Relaxed structures from a DFT study of interstitial Ni in ZnTe (F-43m)

They can include metastable forms and reference structures, such as a clean host or a free molecule. Learned potentials proposed many of the starting structures, and made any amorphous part.

A periodic cell (NiTe64Zn64, charge +2, atomic moments summing to 1.7 μB), relaxed in r2SCAN+rVV10:
129
Lattice="-12.1628 0 12.1628 0 12.1628 12.1628 -12.1628 12.1628 0" pbc="T T T"
Zn -0.007 0.003 0.009
Zn -9.13 9.124 0.006
Zn -6.104 9.132 3.041
Zn -9.131 12.165 3.045
Zn -12.168 15.196 3.045
Zn -12.172 9.122 3.052
Zn -15.211 12.15 3.061
Te -4.595 4.557 4.541
Te -7.623 7.608 4.555
Te -10.65 10.644 4.565
Te -13.685 13.682 4.568
Ni -3.068 5.975 6.137
Zn -6.173 6.098 6.102
Zn -9.157 9.115 6.088
Zn -18.235 12.144 6.093
Zn -12.178 12.147 6.093
Zn -15.209 15.17 6.089
Zn -9.113 15.208 6.093
Te -7.618 4.546 7.617
Te -10.658 7.596 7.607
Te -4.559 7.601 7.601
Te -13.69 10.633 7.608
Te -7.62 10.642 7.587
Te -16.728 13.683 7.612
Te -10.645 13.675 7.599
Te -13.649 16.708 7.652
Zn -9.129 0.004 9.128
Zn -12.173 3.046 9.127
Zn -9.152 6.078 9.12
Zn -18.244 9.121 9.126
Zn -12.174 9.119 9.127
Zn -15.209 12.149 9.121
Zn -9.132 12.162 9.141
Zn -18.259 15.194 9.134
Zn -6.089 15.207 9.126
Zn -12.165 21.294 9.144
Zn -15.223 18.263 9.213
Zn -6.215 9.242 9.255
Zn -12.063 15.105 9.251
Te -10.65 4.556 10.649
Te -13.693 7.598 10.642
Te -16.733 10.644 10.646
Te -7.603 13.676 10.649
Te -7.616 7.566 10.662
Te -10.65 10.63 10.652
Te -4.543 10.638 10.662
Te -19.773 13.68 10.65
Te -13.704 13.663 10.665
Te -16.735 16.706 10.657
Te -10.63 16.736 10.67
Te -13.673 19.768 10.667
Zn -12.184 6.079 12.147
Zn -15.219 9.113 12.147
Zn -9.13 3.042 12.168
Zn -9.133 9.12 12.176
Zn -18.253 12.165 12.17
Zn -12.163 12.152 12.178
Zn -6.098 12.155 12.175
Zn -15.207 15.206 12.189
Zn -9.128 15.182 12.175
Zn -3.056 15.207 12.151
Zn -18.237 18.235 12.194
Zn -12.17 18.239 12.194
Zn -15.208 21.272 12.203
Te -13.684 4.545 13.679
Te -16.754 7.61 13.676
Te -10.652 7.566 13.694
Te -19.775 10.645 13.685
Te -13.723 10.637 13.692
Te -7.61 10.63 13.695
Te -22.81 13.682 13.688
Te -16.735 13.683 13.689
Te -10.652 13.672 13.699
Te -4.556 13.675 13.69
Te -19.771 16.715 13.691
Te -13.688 16.719 13.696
Te -7.627 16.743 13.676
Te -16.729 19.755 13.704
Te -10.65 19.77 13.691
Te -13.686 22.807 13.694
Zn -15.208 6.091 15.114
Zn -12.06 9.238 15.103
Zn -6.216 15.103 15.101
Zn -15.218 12.188 15.218
Zn -9.131 12.154 15.209
Zn -18.247 15.207 15.215
Zn -12.172 15.204 15.213
Zn -21.271 18.237 15.224
Zn -15.206 18.24 15.22
Zn -9.156 18.245 15.215
Zn -18.251 21.281 15.218
Te -16.752 10.657 16.718
Te -19.775 13.683 16.727
Te -13.69 13.685 16.731
Te -22.806 16.709 16.727
Te -16.728 16.72 16.73
Te -10.656 16.721 16.731
Te -19.763 19.757 16.735
Te -13.688 19.761 16.729
Te -16.726 22.794 16.733
Te -13.731 7.569 16.767
Te -10.645 10.635 16.768
Te -7.617 13.665 16.755
Zn -15.209 15.212 18.25
Zn -9.149 15.208 18.25
Zn -12.181 18.243 18.25
Zn -24.248 18.258 18.248
Zn -15.212 9.232 18.253
Zn -18.252 12.189 18.254
Zn -12.177 12.189 18.256
Zn -18.237 18.244 18.254
Zn -21.266 21.271 18.263
Zn -15.207 21.276 18.251
Te -13.677 10.657 19.792
Te -16.73 13.687 19.77
Te -10.648 13.684 19.776
Te -19.764 16.722 19.769
Te -13.69 16.721 19.77
Te -22.802 19.77 19.795
Te -16.727 19.762 19.77
Te -19.766 22.805 19.776
Zn -15.215 12.19 21.292
Zn -21.27 18.239 21.29
Zn -15.21 18.245 21.282
Te -13.687 13.683 22.815
Te -16.73 16.722 22.804
Te -19.771 19.768 22.809
Te -22.808 22.809 22.815
Zn -18.251 18.243 24.306

A periodic cell (NiTe64Zn64), relaxed in r2SCAN+rVV10:
129
Lattice="-12.1628 0 12.1628 0 12.1628 12.1628 -12.1628 12.1628 0" pbc="T T T"
Zn -9.144 9.156 0.033
Zn -9.119 6.086 3.038
Zn -12.163 9.121 3.043
Zn -6.081 9.122 3.041
Zn -15.197 12.161 3.037
Te -4.555 4.555 4.556
Te -7.598 7.598 4.561
Te -10.64 10.639 4.558
Te -13.68 13.68 4.559
Zn -9.118 3.039 6.084
Zn -12.154 6.078 6.078
Zn -6.075 6.08 6.078
Zn -15.186 9.111 6.083
Zn -9.119 9.123 6.078
Zn -3.036 9.123 6.086
Zn -12.157 12.163 6.08
Zn -15.2 15.202 6.082
Zn -9.11 15.192 6.085
Te -7.597 4.559 7.599
Te -10.638 7.597 7.599
Te -4.558 7.598 7.6
Te -13.678 10.64 7.599
Te -7.597 10.638 7.599
Te -16.724 13.673 7.603
Te -10.639 13.678 7.601
Te -13.675 16.724 7.602
Zn -9.144 0.026 9.146
Zn -12.163 3.044 9.12
Zn -6.083 3.039 9.119
Zn -15.188 6.085 9.112
Zn -9.119 6.079 9.121
Zn -3.036 6.086 9.121
Zn -12.16 9.12 9.119
Zn -6.077 9.122 9.121
Zn -0.024 9.148 9.147
Zn -15.204 12.153 9.124
Zn -9.117 12.162 9.119
Zn -12.15 15.208 9.124
Zn -6.082 15.191 9.113
Te -10.64 4.556 10.641
Te -13.679 7.598 10.642
Te -7.597 7.596 10.64
Te -16.74 10.624 10.624
Te -10.637 10.636 10.639
Te -4.556 10.639 10.641
Te -19.764 13.685 10.648
Te -13.68 13.68 10.64
Te -7.598 13.678 10.642
Te -16.718 16.717 10.635
Te -10.625 16.74 10.628
Te -13.686 19.763 10.649
Zn -12.161 0.004 12.163
Zn -15.197 3.039 12.161
Zn -9.119 3.044 12.164
Zn -18.2 6.041 12.16
Zn -12.158 6.082 12.16
Zn -15.206 9.126 12.152
Zn -9.117 9.12 12.161
Zn -3.04 9.121 12.164
Zn -18.241 12.159 12.156
Zn -12.158 12.161 12.159
Zn -6.077 12.162 12.16
Zn -15.199 15.203 12.162
Zn -9.122 15.207 12.153
Zn -18.238 18.24 12.156
Zn -12.153 18.249 12.158
Te -13.68 4.558 13.683
Te -16.725 7.6 13.678
Te -10.64 7.598 13.681
Te -13.68 10.639 13.681
Te -7.597 10.639 13.68
Te -19.76 10.651 13.695
Te -22.802 13.68 13.683
Te -16.721 13.676 13.677
Te -10.638 13.68 13.682
Te -4.556 13.68 13.683
Te -19.757 16.719 13.678
Te -13.674 16.722 13.677
Te -7.6 16.724 13.677
Te -16.718 19.755 13.677
Te -10.646 19.765 13.69
Te -13.679 22.803 13.681
Zn -12.159 3.039 15.199
Zn -15.199 6.085 15.201
Zn -9.111 6.084 15.189
Zn -12.151 9.127 15.207
Zn -6.08 9.111 15.187
Zn -21.282 12.169 15.209
Zn -15.199 12.164 15.201
Zn -9.123 12.152 15.206
Zn -18.238 15.202 15.201
Zn -12.161 15.202 15.201
Zn -6.081 15.201 15.201
Zn -15.199 18.24 15.201
Te -13.675 7.6 16.728
Te -16.718 10.634 16.722
Te -10.621 10.621 16.743
Te -19.757 13.679 16.724
Te -13.674 13.674 16.724
Te -7.601 13.672 16.727
Te -22.778 16.708 16.711
Te -16.72 16.719 16.722
Te -10.633 16.717 16.72
Te -19.75 19.749 16.705
Te -13.676 19.755 16.722
Te -16.709 22.775 16.711
Zn -18.238 12.16 18.241
Zn -12.151 12.155 18.244
Zn -15.198 15.202 18.239
Zn -24.32 18.203 18.202
Zn -21.257 21.257 18.245
Zn -18.198 24.321 18.2
Zn -18.243 18.247 18.25
Te -13.686 10.648 19.767
Te -16.719 13.677 19.76
Te -10.645 13.685 19.766
Te -19.755 16.706 19.758
Te -13.677 16.72 19.759
Te -22.872 19.777 19.778
Te -16.704 19.756 19.757
Te -19.78 22.867 19.774
Ni -20.551 20.545 20.561
Zn -15.204 12.166 21.284
Zn -21.258 18.248 21.27
Zn -18.247 21.266 21.261
Te -13.68 13.68 22.804
Te -16.709 16.708 22.78
Te -22.809 22.81 22.812
Te -19.775 19.782 22.881

A periodic cell (NiTe64Zn64, charge -2), relaxed in r2SCAN+rVV10:
129
Lattice="-12.1628 0 12.1628 0 12.1628 12.1628 -12.1628 12.1628 0" pbc="T T T"
Zn -3.012 0.012 3.006
Zn -6.092 9.114 3.031
Te -4.559 4.541 4.548
Te -13.661 13.69 4.54
Te -7.609 7.58 4.556
Te -10.649 10.627 4.55
Zn -6.009 0.1 6
Zn -15.081 9.167 5.996
Zn -6.079 6.059 6.073
Zn -9.127 9.113 6.075
Zn -3.037 9.115 6.086
Zn -12.15 12.171 6.075
Zn -6.09 12.173 6.086
Zn -15.187 15.199 6.076
Te -7.6 4.534 7.595
Te -10.646 7.589 7.598
Te -4.562 7.581 7.603
Te -7.606 10.632 7.604
Te -13.662 10.672 7.599
Te -16.676 13.682 7.606
Te -10.646 13.682 7.598
Te -13.683 16.703 7.598
Zn -9.126 0.063 9.122
Zn -15.139 6.076 9.116
Zn -9.12 6.067 9.116
Zn -12.173 9.121 9.114
Zn -6.079 9.114 9.123
Zn -9.131 12.163 9.124
Zn -12.306 15.054 9.104
Zn -18.238 15.171 9.115
Zn -15.201 18.221 9.128
Zn -12.164 21.278 9.127
Zn -15.337 12.008 9.173
Zn -9.522 17.837 9.51
Te -16.903 10.449 10.526
Te -10.645 4.551 10.64
Te -7.601 7.59 10.642
Te -10.646 10.636 10.643
Te -4.555 10.631 10.643
Te -7.604 13.68 10.642
Te -16.723 16.696 10.644
Te -13.685 7.621 10.661
Te -13.793 13.556 10.655
Te -19.739 13.67 10.67
Te -13.68 19.737 10.651
Te -10.939 16.398 10.93
Zn -12.142 0.003 12.138
Zn -15.199 3.063 12.135
Zn -15.281 9.185 12.115
Zn -18.176 12.069 12.109
Zn -6.083 12.17 12.145
Zn -12.161 6.101 12.15
Zn -9.121 9.12 12.168
Zn -12.202 12.123 12.185
Zn -15.239 15.146 12.183
Zn -21.264 15.198 12.155
Zn -18.24 18.23 12.168
Zn -15.184 21.262 12.151
Zn -9.133 21.278 12.157
Zn -9.12 15.049 12.297
Zn -12.296 18.219 12.29
Te -13.68 4.566 13.674
Te -16.733 7.59 13.679
Te -10.67 7.62 13.676
Te -19.774 10.635 13.681
Te -13.709 10.597 13.7
Te -7.607 10.671 13.658
Te -16.762 13.637 13.696
Te -22.801 13.68 13.678
Te -4.545 13.689 13.656
Te -19.743 16.685 13.674
Te -7.61 16.699 13.674
Te -16.668 19.725 13.656
Te -10.655 19.736 13.674
Te -13.661 22.801 13.657
Te -10.67 13.551 13.783
Te -13.776 16.655 13.772
Zn -9.123 6.077 15.128
Zn -6.002 9.168 15.075
Zn -12.142 3.064 15.192
Zn -15.207 6.092 15.2
Zn -21.277 12.159 15.204
Zn -15.209 12.155 15.203
Zn -12.19 15.145 15.235
Zn -6.087 15.197 15.176
Zn -9.135 18.218 15.195
Zn -12.157 21.259 15.178
Zn -12.124 9.187 15.27
Zn -9.187 12.005 15.327
Zn -18.177 15.234 15.263
Zn -15.323 18.136 15.317
Te -19.695 19.787 16.467
Te -13.684 7.594 16.726
Te -16.739 10.627 16.733
Te -19.771 13.681 16.723
Te -7.615 13.679 16.664
Te -22.786 16.741 16.709
Te -10.649 16.694 16.718
Te -13.661 19.724 16.664
Te -16.684 22.818 16.68
Te -13.699 13.635 16.759
Te -10.532 10.443 16.899
Te -16.885 16.791 16.881
Zn -12.113 12.067 18.172
Zn -21.279 15.227 18.245
Zn -15.269 15.232 18.172
Zn -9.119 15.169 18.232
Zn -24.313 18.244 18.242
Zn -12.172 18.23 18.234
Zn -20.694 20.811 18.709
Zn -18.773 18.911 18.764
Te -10.674 13.669 19.736
Te -13.68 16.686 19.738
Te -16.477 19.791 19.692
Te -19.716 23.052 19.715
Te -13.686 10.635 19.769
Te -16.728 13.681 19.768
Te -19.852 16.692 19.844
Te -22.875 19.674 19.86
Ni -20.424 19.183 20.417
Zn -18.719 20.811 20.685
Zn -15.207 12.16 21.272
Zn -18.255 15.226 21.272
Zn -12.161 15.199 21.258
Te -13.68 13.681 22.797
Te -16.717 16.74 22.78
Te -22.789 22.806 22.783
Te -19.866 19.675 22.866
Zn -18.254 18.24 24.306

A periodic cell (NiTe64Zn64, charge -1, atomic moments summing to 0.7 μB), relaxed in r2SCAN+rVV10:
129
Lattice="-12.1628 0 12.1628 0 12.1628 12.1628 -12.1628 12.1628 0" pbc="T T T"
Zn -3.04 3.049 0.007
Zn -6.08 3.038 3.043
Zn -9.124 6.083 3.039
Zn -9.139 12.151 3.024
Zn -15.208 12.16 3.05
Zn -12.167 15.207 3.059
Te -4.56 4.559 4.561
Te -7.602 7.6 4.561
Te -10.647 10.636 4.561
Te -13.691 13.671 4.568
Zn -9.119 3.038 6.082
Zn -12.165 6.085 6.08
Zn -6.079 6.079 6.083
Zn -9.127 9.121 6.082
Zn -12.186 12.145 6.087
Zn -6.09 12.163 6.074
Zn -15.204 15.198 6.083
Zn -9.256 15.203 6.085
Zn -12.169 18.224 6.073
Te -7.601 4.559 7.602
Te -10.64 7.596 7.605
Te -4.559 7.598 7.604
Te -13.686 10.617 7.612
Te -7.602 10.639 7.603
Te -10.665 13.636 7.638
Te -16.722 13.675 7.604
Te -13.688 16.712 7.608
Zn -12.155 3.049 9.123
Zn -15.193 6.088 9.132
Zn -9.119 6.076 9.139
Zn -12.161 9.112 9.143
Zn -6.089 9.116 9.127
Zn -15.204 12.15 9.121
Zn -21.275 12.16 9.117
Zn -18.242 15.198 9.121
Zn -12.18 15.191 9.132
Zn -6.096 15.209 9.122
Zn -15.203 18.235 9.122
Zn -9.147 18.258 9.135
Zn -9.129 12.127 9.157
Te -10.647 4.556 10.646
Te -7.6 7.603 10.645
Te -16.714 10.617 10.639
Te -4.565 10.644 10.642
Te -19.757 13.671 10.635
Te -7.606 13.678 10.644
Te -16.714 16.71 10.637
Te -10.652 16.718 10.645
Te -13.686 19.765 10.639
Te -13.66 7.575 10.666
Te -10.63 10.599 10.677
Te -13.675 13.653 10.65
Zn -18.238 12.145 12.14
Zn -15.193 15.189 12.149
Zn -12.16 0.01 12.165
Zn -18.245 6.085 12.16
Zn -12.091 6.12 12.234
Zn -9.164 9.034 12.242
Zn -15.183 9.112 12.163
Zn -3.051 9.118 12.166
Zn -12.153 12.134 12.172
Zn -6.097 12.155 12.17
Zn -21.265 15.208 12.16
Zn -9.128 15.202 12.161
Zn -18.249 18.222 12.156
Zn -12.17 18.242 12.155
Te -19.818 16.775 13.649
Te -13.68 4.557 13.678
Te -16.72 7.596 13.685
Te -19.765 10.636 13.678
Te -13.65 10.599 13.695
Te -7.608 10.633 13.677
Te -16.688 13.636 13.662
Te -22.808 13.687 13.681
Te -10.64 13.678 13.685
Te -4.563 13.677 13.685
Te -13.68 16.719 13.675
Te -7.603 16.722 13.683
Te -16.733 19.765 13.679
Te -10.645 19.762 13.681
Te -13.687 22.806 13.682
Te -10.508 7.454 13.818
Zn -18.242 15.205 15.072
Zn -15.187 6.076 15.206
Zn -12.084 9.035 15.161
Zn -18.244 9.121 15.199
Zn -15.17 12.128 15.197
Zn -9.12 12.143 15.205
Zn -12.164 15.201 15.197
Zn -15.189 18.259 15.179
Zn -18.263 21.281 15.221
Zn -12.167 21.288 15.202
Ni -21.2 18.134 15.287
Zn -19.863 16.765 16.632
Te -19.84 19.784 16.647
Te -13.68 7.604 16.726
Te -16.723 10.639 16.724
Te -10.648 10.633 16.718
Te -19.782 13.667 16.707
Te -13.681 13.678 16.72
Te -7.601 13.678 16.723
Te -16.701 16.725 16.689
Te -10.642 16.722 16.723
Te -22.839 16.774 16.668
Te -13.682 19.765 16.722
Te -16.724 22.801 16.727
Zn -15.198 9.117 18.237
Zn -12.154 12.155 18.228
Zn -15.203 15.209 18.23
Zn -18.289 18.32 18.192
Zn -21.266 21.28 18.225
Zn -15.215 21.28 18.247
Zn -18.242 24.319 18.245
Te -13.684 10.644 19.761
Te -16.73 13.689 19.758
Te -10.641 13.677 19.762
Te -19.797 16.727 19.785
Te -13.685 16.723 19.763
Te -16.72 19.748 19.767
Te -22.809 19.764 19.754
Te -19.76 22.801 19.764
Zn -12.159 9.117 21.274
Zn -15.209 12.167 21.279
Zn -18.241 21.279 21.272
Te -13.687 13.685 22.802
Te -16.726 16.722 22.803
Te -19.767 19.765 22.806
Te -22.807 22.806 22.801
Zn -21.287 21.288 24.321

A periodic cell (NiTe64Zn64, charge +1, atomic moments summing to 0.9 μB), relaxed in r2SCAN+rVV10:
129
Lattice="-12.1628 0 12.1628 0 12.1628 12.1628 -12.1628 12.1628 0" pbc="T T T"
Zn -0.006 0.015 0.007
Zn -9.153 9.165 0.044
Zn -3.026 0.008 3.026
Zn -6.067 3.045 3.031
Zn -9.113 6.089 3.041
Zn -3.034 6.071 3.037
Zn -12.161 9.131 3.043
Zn -6.084 9.123 3.046
Zn -9.124 12.168 3.046
Te -4.559 4.562 4.561
Te -7.597 7.6 4.559
Te -10.636 10.639 4.56
Te -13.676 13.68 4.561
Zn -5.972 0.049 5.973
Zn -9.116 3.048 6.085
Zn -3.029 3.045 6.068
Zn -12.144 6.084 6.074
Zn -6.076 6.085 6.078
Zn -15.169 9.117 6.075
Zn -9.117 9.124 6.08
Zn -3.044 9.124 6.086
Zn -12.155 12.16 6.074
Zn -9.114 15.183 6.081
Te -7.596 4.561 7.598
Te -10.635 7.6 7.599
Te -4.557 7.601 7.599
Te -13.675 10.641 7.599
Te -7.597 10.641 7.599
Te -16.716 13.682 7.604
Te -10.639 13.677 7.599
Te -13.666 16.73 7.599
Zn -12.16 3.049 9.123
Zn -6.081 3.052 9.117
Zn -15.167 6.076 9.115
Zn -9.117 6.083 9.118
Zn -3.04 6.091 9.114
Zn -18.167 9.136 9.074
Zn -12.153 9.121 9.115
Zn -6.08 9.124 9.118
Zn -15.193 12.153 9.115
Zn -9.116 12.159 9.117
Zn -3.046 12.168 9.125
Zn -12.158 15.191 9.11
Zn -6.081 15.184 9.115
Zn -9.129 18.17 9.13
Zn -9.147 0.051 9.156
Zn -0.042 9.165 9.155
Te -10.636 4.561 10.637
Te -13.673 7.6 10.638
Te -7.597 7.6 10.636
Te -16.724 10.635 10.645
Te -10.636 10.639 10.637
Te -4.558 10.639 10.637
Te -19.756 13.694 10.649
Te -13.68 13.68 10.637
Te -7.597 13.678 10.64
Te -16.711 16.721 10.632
Te -13.687 19.765 10.647
Te -10.648 16.714 10.652
Zn -6.072 6.085 12.145
Zn -15.188 3.033 12.166
Zn -9.122 3.05 12.161
Zn -18.145 6.014 12.185
Zn -12.153 6.079 12.153
Zn -15.185 9.117 12.156
Zn -9.115 9.121 12.153
Zn -3.043 9.131 12.162
Zn -18.244 12.173 12.165
Zn -12.151 12.162 12.153
Zn -6.073 12.16 12.155
Zn -15.199 15.205 12.159
Zn -9.108 15.192 12.159
Zn -12.167 18.258 12.168
Te -13.676 4.562 13.678
Te -16.715 7.607 13.684
Te -10.637 7.601 13.674
Te -13.675 10.641 13.678
Te -7.598 10.642 13.676
Te -19.756 10.652 13.689
Te -22.798 13.683 13.68
Te -16.718 13.682 13.681
Te -10.634 13.68 13.682
Te -4.559 13.68 13.678
Te -19.749 16.721 13.669
Te -13.678 16.724 13.68
Te -7.595 16.73 13.669
Te -16.713 19.758 13.672
Te -10.645 19.765 13.688
Te -13.678 22.804 13.68
Zn -12.165 3.033 15.189
Zn -9.116 6.076 15.167
Zn -12.155 9.117 15.188
Zn -6.076 9.118 15.169
Zn -15.197 12.164 15.199
Zn -9.115 12.154 15.194
Zn -18.241 15.203 15.199
Zn -12.158 15.205 15.2
Zn -15.2 18.244 15.2
Te -13.683 7.607 16.718
Te -16.716 10.639 16.719
Te -10.642 10.635 16.728
Te -19.756 13.678 16.719
Te -13.678 13.682 16.721
Te -7.602 13.683 16.717
Te -22.773 16.7 16.699
Te -16.718 16.719 16.719
Te -10.63 16.72 16.715
Te -19.745 19.745 16.697
Te -13.669 19.756 16.714
Te -16.694 22.771 16.695
Zn -12.182 6.014 18.147
Zn -9.072 9.137 18.172
Zn -18.24 12.158 18.241
Zn -12.161 12.174 18.248
Zn -15.198 15.204 18.241
Zn -18.235 18.236 18.233
Te -16.695 19.745 19.745
Te -13.685 10.652 19.76
Te -16.718 13.678 19.759
Te -10.645 13.691 19.763
Te -19.755 16.713 19.756
Te -13.667 16.719 19.751
Te -22.859 19.764 19.779
Te -19.757 22.879 19.765
Ni -20.596 20.586 20.601
Te -13.679 13.683 22.8
Te -16.696 16.7 22.775
Te -22.806 22.815 22.809
Te -19.775 19.765 22.862

A periodic cell (NiTe27Zn27, charge +2, atomic moments summing to 1.7 μB), relaxed in r2SCAN+rVV10:
55
Lattice="9.1221 0 -9.1221 0 9.1221 -9.1221 9.1221 9.1221 0" pbc="T T T"
Te 10.74 10.623 -16.699
Te 13.734 13.672 -16.71
Te 16.794 16.636 -16.703
Ni 8.392 9.898 -16.003
Te 10.706 7.575 -13.678
Te 7.695 10.616 -13.657
Te 13.744 10.652 -13.675
Te 10.727 13.714 -13.655
Te 16.756 13.659 -13.682
Te 13.714 16.707 -13.673
Zn 6.137 6.082 -12.166
Zn 12.222 12.163 -12.153
Zn 9.232 9.071 -12.103
Te 10.66 4.559 -10.667
Te 13.713 7.612 -10.668
Te 4.608 10.61 -10.657
Te 16.741 10.649 -10.667
Te 7.669 13.668 -10.652
Te 10.691 16.707 -10.662
Te 7.636 7.591 -10.65
Te 10.698 10.647 -10.642
Te 13.718 13.694 -10.649
Zn 6.11 3.067 -9.139
Zn 3.086 6.093 -9.118
Zn 9.163 6.101 -9.129
Zn 6.145 9.126 -9.112
Zn 12.186 9.118 -9.126
Zn 9.17 12.151 -9.112
Te 7.633 4.57 -7.62
Te 4.604 7.6 -7.617
Te 10.673 7.595 -7.617
Te 7.65 10.629 -7.611
Te 13.716 10.636 -7.638
Te 10.701 13.657 -7.623
Zn 3.076 3.022 -6.094
Zn 9.203 3.213 -6.059
Zn 6.122 6.108 -6.096
Zn 12.194 6.117 -6.111
Zn 9.164 9.125 -6.094
Zn 15.129 9.114 -6.086
Zn 6.153 12.143 -6.093
Zn 0.109 6.001 -6.03
Zn 3.159 9.086 -6.02
Te 4.593 4.555 -4.606
Te 7.637 7.596 -4.584
Te 10.675 10.631 -4.583
Zn 3.062 0.028 -3.068
Zn 0.047 3.031 -3.067
Zn 9.141 6.112 -3.064
Zn 6.138 9.115 -3.066
Zn 6.03 3.144 -2.995
Zn 3.099 6.069 -3.045
Zn 3.156 3.152 -0.114
Zn 6.036 6.037 -0.108
Zn 9.161 9.125 -0.133

A periodic cell (NiTe27Zn27, charge +2, atomic moments summing to 1.7 μB), relaxed in r2SCAN+rVV10:
55
Lattice="9.1221 0 -9.1221 0 9.1221 -9.1221 9.1221 9.1221 0" pbc="T T T"
Zn 9.146 9.139 -18.235
Te 10.652 10.637 -16.724
Te 13.707 13.657 -16.735
Te 16.752 16.709 -16.746
Zn 6.191 9.132 -15.208
Zn 9.15 12.156 -15.205
Zn 12.19 15.111 -15.183
Te 13.64 16.789 -13.759
Te 10.651 7.597 -13.687
Te 13.687 10.627 -13.687
Te 7.625 10.654 -13.671
Te 10.643 13.656 -13.665
Te 16.683 13.725 -13.734
Zn 6.062 6.138 -12.185
Zn 9.152 9.138 -12.178
Zn 15.198 9.132 -12.174
Zn 12.169 12.135 -12.168
Zn 6.095 12.175 -12.16
Zn 9.134 15.206 -12.154
Zn 8.989 3.222 -12.075
Zn 3.065 9.125 -12.067
Te 7.581 7.639 -10.677
Te 13.645 13.721 -10.692
Te 10.68 4.568 -10.638
Te 13.7 7.579 -10.649
Te 10.652 10.631 -10.627
Te 16.726 10.632 -10.649
Te 4.59 10.651 -10.625
Te 7.603 13.684 -10.647
Te 10.642 16.709 -10.627
Zn 6.174 3.218 -9.259
Zn 9.024 6.045 -9.231
Zn 12.192 9.127 -9.166
Zn 3.04 6.096 -9.095
Zn 6.082 9.13 -9.095
Zn 3.049 12.153 -9.106
Zn 9.121 12.178 -9.133
Zn 6.095 15.207 -9.12
Te 7.617 4.57 -7.573
Te 10.645 7.515 -7.611
Te 4.562 7.597 -7.599
Te 7.632 10.629 -7.6
Te 13.772 10.647 -7.634
Te 10.651 13.653 -7.6
Ni 11.751 9.533 -6.458
Zn 3.06 3.067 -6.088
Zn 0.033 6.101 -6.094
Zn 6.064 6.101 -6.075
Zn 3.045 9.127 -6.083
Zn 9.095 9.128 -6.053
Zn 6.082 12.134 -6.085
Te 4.569 4.542 -4.558
Te 7.604 7.579 -4.549
Te 10.626 10.664 -4.458
Zn 3.055 6.103 -3.064

A periodic cell (NiTe27Zn27), relaxed in r2SCAN+rVV10:
55
Lattice="9.1221 0 -9.1221 0 9.1221 -9.1221 9.1221 9.1221 0" pbc="T T T"
Te 10.605 10.666 -16.754
Te 13.626 13.761 -16.811
Te 16.616 16.761 -16.843
Zn 9.102 6.329 -15.239
Zn 12.118 9.159 -15.235
Zn 14.941 12.173 -15.183
Te 16.656 13.739 -13.79
Te 13.626 16.783 -13.756
Te 7.581 10.668 -13.734
Te 10.614 13.699 -13.722
Te 10.688 7.617 -13.646
Te 13.64 10.574 -13.627
Zn 9.097 9.161 -12.22
Zn 12.137 12.197 -12.201
Zn 18.206 12.228 -12.225
Zn 15.132 15.287 -12.224
Zn 12.25 6.145 -12.086
Zn 15.175 9.044 -12.083
Te 10.603 4.608 -10.689
Te 7.56 7.646 -10.692
Te 10.71 10.572 -10.699
Te 4.503 10.708 -10.712
Te 16.691 10.695 -10.699
Te 13.648 13.729 -10.689
Te 7.531 13.759 -10.706
Te 10.582 16.783 -10.71
Te 13.86 7.434 -10.476
Zn 9.16 12.174 -9.391
Zn 12.112 3.081 -9.152
Zn 9.084 6.127 -9.164
Zn 12.254 9.045 -9.159
Zn 6.007 9.187 -9.205
Zn 18.194 9.173 -9.152
Zn 15.174 12.211 -9.165
Zn 12.116 15.288 -9.204
Ni 6.201 15.05 -9.017
Te 4.523 7.647 -7.652
Te 7.537 10.759 -7.68
Zn 7.516 13.691 -7.683
Te 10.55 13.742 -7.682
Te 7.571 4.597 -7.644
Te 10.587 7.655 -7.647
Te 13.639 10.699 -7.646
Zn 9.093 3.079 -6.123
Zn 6.054 6.129 -6.13
Zn 12.107 6.119 -6.129
Zn 9.082 9.216 -6.133
Zn 15.184 9.173 -6.144
Zn 12.114 12.233 -6.131
Te 4.528 4.61 -4.611
Te 7.571 7.657 -4.625
Te 10.603 10.706 -4.615
Zn 6.066 3.084 -3.101
Zn 9.086 6.119 -3.106
Zn 12.121 9.173 -3.093

A periodic cell (NiTe27Zn27), relaxed in r2SCAN+rVV10:
55
Lattice="9.1221 0 -9.1221 0 9.1221 -9.1221 9.1221 9.1221 0" pbc="T T T"
Te 10.712 10.779 -16.808
Te 13.684 13.662 -16.787
Te 16.739 16.742 -16.742
Zn 9.122 6.097 -15.215
Zn 12.133 9.205 -15.235
Zn 15.174 12.172 -15.201
Zn 15.199 18.234 -15.205
Te 7.673 10.631 -13.763
Te 13.655 16.632 -13.773
Te 10.653 7.618 -13.718
Te 13.664 10.662 -13.677
Te 16.729 13.679 -13.704
Te 10.613 13.701 -13.626
Zn 12.158 6.115 -12.17
Zn 9.126 9.109 -12.173
Zn 15.182 9.149 -12.151
Zn 15.21 15.214 -12.184
Zn 9.098 3.054 -12.145
Zn 12.157 12.178 -12.141
Te 4.739 10.427 -10.827
Te 10.698 4.525 -10.652
Te 7.684 7.504 -10.636
Te 13.66 7.62 -10.639
Te 10.625 10.64 -10.644
Te 16.699 10.661 -10.633
Te 7.575 13.671 -10.638
Te 13.674 13.704 -10.642
Te 10.623 16.749 -10.621
Zn 3.368 11.967 -9.44
Zn 9.133 0.085 -9.092
Zn 3.028 6.099 -9.119
Zn 15.199 6.124 -9.134
Zn 6.176 9.017 -9.103
Zn 12.145 9.139 -9.116
Zn 9.111 12.166 -9.121
Zn 15.165 12.171 -9.118
Zn 9.192 5.978 -9.048
Ni 11.196 4.28 -8.158
Te 7.533 4.574 -7.584
Te 4.534 7.624 -7.595
Te 10.613 7.622 -7.591
Te 7.58 10.642 -7.602
Te 13.666 10.636 -7.591
Te 10.634 13.681 -7.608
Zn 12.067 5.989 -6.164
Zn 9.179 3.14 -6.144
Zn 6.029 6.104 -6.054
Zn 9.085 9.138 -6.058
Zn 12.146 12.167 -6.079
Te 10.624 10.645 -4.555
Te 4.544 4.546 -4.546
Te 7.569 7.608 -4.543
Zn 6.167 3.032 -3.134
Zn 12.129 9.031 -3.137
Zn 9.085 6.111 -2.995
